Relaxed structures: ScAlAs2

Films of ScAlAs2 with (11-20) faces were cut to different thicknesses. Each has the bulk's composition, and bare surfaces. Indices refer to the conventional cell of the ordered crystal (R-3m). On the cubic axes of the simpler crystal in which Al and Sc aren't told apart, (11-20) is of the type {110}. The in-plane lattice was held at the bulk's, and all atoms relaxed.

The (11-20) surface of ScAlAs2 (R-3m), 3.8 Å film, relaxed in PBE (Quantum ESPRESSO):
8
Lattice="6.653 0.0001 0 -2.1774 6.2223 0 0 0 14.9031" pbc="T T F"
As 1.062 1.678 6.252
As 3.413 4.544 6.252
Sc 3.326 0 6.794
Al -1.089 3.111 7.216
Al 0 0 7.687
Sc 2.238 3.111 8.109
As 4.502 1.433 8.651
As -0.026 4.789 8.651

The (11-20) surface of ScAlAs2 (R-3m), 5.7 Å film, relaxed in PBE (Quantum ESPRESSO):
12
Lattice="6.653 0.0001 0 -2.1774 6.2223 0 0 0 16.8061" pbc="T T F"
As 0.962 1.539 6.412
As 3.513 4.683 6.412
Sc 3.326 0 6.52
Al -1.089 3.111 6.803
Al 0 0 8.403
As 4.433 1.471 8.403
Sc 2.238 3.111 8.403
As 0.042 4.751 8.403
Al -1.089 3.111 10.003
Sc 3.326 0 10.286
As 0.962 1.539 10.394
As 3.513 4.683 10.394

The (11-20) surface of ScAlAs2 (R-3m), 7.6 Å film, relaxed in PBE (Quantum ESPRESSO):
16
Lattice="6.653 0.0001 0 -2.1774 6.2223 0 0 0 18.7092" pbc="T T F"
As 1.042 1.741 6.146
As 3.433 4.481 6.146
Sc 3.326 0 6.55
Al -1.089 3.111 6.953
Al 0 0 7.53
Sc 2.238 3.111 8.188
As 4.536 1.389 8.396
As -0.061 4.833 8.396
As 1.028 1.722 10.313
As 3.448 4.5 10.313
Sc 3.326 0 10.521
Al -1.089 3.111 11.179
Al 0 0 11.756
Sc 2.238 3.111 12.16
As 4.522 1.37 12.563
As -0.047 4.852 12.563
